Computed properties of Pt5SSe5Te4 (Cm)

The starting structure is that of PtSe2 (P-3m1), with 2/5 of the Se replaced by Te and 1/10 of the Se replaced by S in one ordered arrangement.

How was it computed?
We optimised the atoms and lattice with plane-wave PBE+D3(BJ) in VASP, keeping the symmetry. For comparison we relaxed it with r2SCAN+rVV10 (VASP).

Computing times, on virtual CPUs of a shared server
Method | k-points | One run
PBE+D3(BJ) (VASP) | 8×6×8 | 2.2 min on 16 CPUs
r2SCAN+rVV10 (VASP) | 8×6×8 | 21 min on 16 CPUs
One run is the wall time to compute the 15-atom cell from scratch, at fixed geometry with those k-points, plus any analysis of its bands, orbitals and charges, which differs between methods.

The density of states is a broadened average over interpolated bands, and can be 20% or more from the value at the Fermi level itself. The formation energy's elemental references include the S8 molecule.

Where are the atoms?
data_Pt5SSe5Te4
_symmetry_space_group_name_H-M 'Cm'
_symmetry_Int_Tables_number 8
_cell_length_a 33.446
_cell_length_b 3.873
_cell_length_c 4.938
_cell_angle_alpha 90
_cell_angle_beta 90.19
_cell_angle_gamma 90
loop_
_atom_site_label
_atom_site_fract_x
_atom_site_fract_y
_atom_site_fract_z
S1 0.9363 0 0.2543
Se1 0.4686 0 0.7478
Se2 0.3384 0 0.269
Se3 0.1292 0 0.2405
Se4 0.0624 0 0.7444
Se5 0.5304 0 0.2701
Te1 0.8719 0 0.7308
Te2 0.2681 0 0.737
Te3 0.7332 0 0.2736
Te4 0.6615 0 0.7046
Pt1 0.9987 0 0.0102
Pt2 0.4053 0 0.0182
Pt3 0.804 0 0.014
Pt4 0.197 0 0.9905
Pt5 0.5949 0 0.9948

What does the calculation predict?
Method | Formation energy (eV/atom) | Density of states within 0.4 eV of E_F (states/eV per atom)
PBE+D3(BJ) | −0.372 | 0.31
r2SCAN+rVV10 | n/a | 0.25